Relaxed structures: AgCuAl

One point defect at a time was put into AgCuAl: Al vacancy; Cu vacancy; Ag vacancy. The perfect cell has 27 atoms. Its lattice was held, and the atoms relaxed.

A neutral Al vacancy in AgCuAl (Imm2), 27-atom cell, relaxed in PBEsol:
{"group": "Imm2", "cell": {"a": 9.066, "b": 9.708, "c": 8.663}, "sites": [["Ag", "2b", 0, 0.5, 0.6507], ["Ag", "4c", 0.1694, 0, 0.166], ["Ag", "4d", 0, 0.1877, 0.6683], ["Ag", "8e", 0.1648, 0.3335, 0.1682], ["Al", "4c", 0.1608, 0, 0.5008], ["Al", "4d", 0, 0.1704, 0.9873], ["Al", "8e", 0.1757, 0.3314, 0.4769], ["Cu", "2b", 0, 0.5, 0.3442], ["Cu", "4c", 0.1555, 0, 0.8334], ["Cu", "4d", 0, 0.1634, 0.3447], ["Cu", "8e", 0.1512, 0.3581, 0.8589]]}

A neutral Cu vacancy in AgCuAl (Imm2), 27-atom cell, relaxed in PBEsol:
{"group": "Imm2", "cell": {"a": 9.066, "b": 9.708, "c": 8.663}, "sites": [["Ag", "2a", 0, 0, 0.0043], ["Ag", "4c", 0.1614, 0.5, 0.4945], ["Ag", "4d", 0, 0.3087, 0.0025], ["Ag", "8e", 0.1655, 0.1613, 0.503], ["Al", "2a", 0, 0, 0.3162], ["Al", "4c", 0.1562, 0.5, 0.8375], ["Al", "4d", 0, 0.32, 0.3203], ["Al", "8e", 0.1654, 0.1538, 0.8111], ["Cu", "4c", 0.1477, 0.5, 0.1704], ["Cu", "4d", 0, 0.3317, 0.6809], ["Cu", "8e", 0.1835, 0.1598, 0.1832]]}

A neutral Ag vacancy in AgCuAl (Imm2), 27-atom cell, relaxed in PBEsol:
{"group": "C2", "cell": {"a": 13.283, "b": 8.663, "c": 9.066, "beta": 133.04}, "sites": [["Ag", "4c", 0.0008, 0.0024, 0.1599], ["Ag", "4c", 0.1575, 0.4993, 0.157], ["Ag", "4c", 0.183, 0.4963, 0.8534], ["Ag", "4c", 0.1839, 0.4957, 0.5141], ["Al", "2b", 0, 0.651, 0.5], ["Al", "4c", 0.0012, 0.6789, 0.1795], ["Al", "4c", 0.1578, 0.1679, 0.8141], ["Al", "4c", 0.159, 0.1686, 0.5029], ["Al", "4c", 0.1666, 0.1922, 0.166], ["Cu", "2b", 0, 0.3361, 0.5], ["Cu", "4c", 0.0005, 0.3242, 0.1844], ["Cu", "4c", 0.1466, 0.8359, 0.5016], ["Cu", "4c", 0.1466, 0.835, 0.7935], ["Cu", "4c", 0.163, 0.812, 0.1613]]}
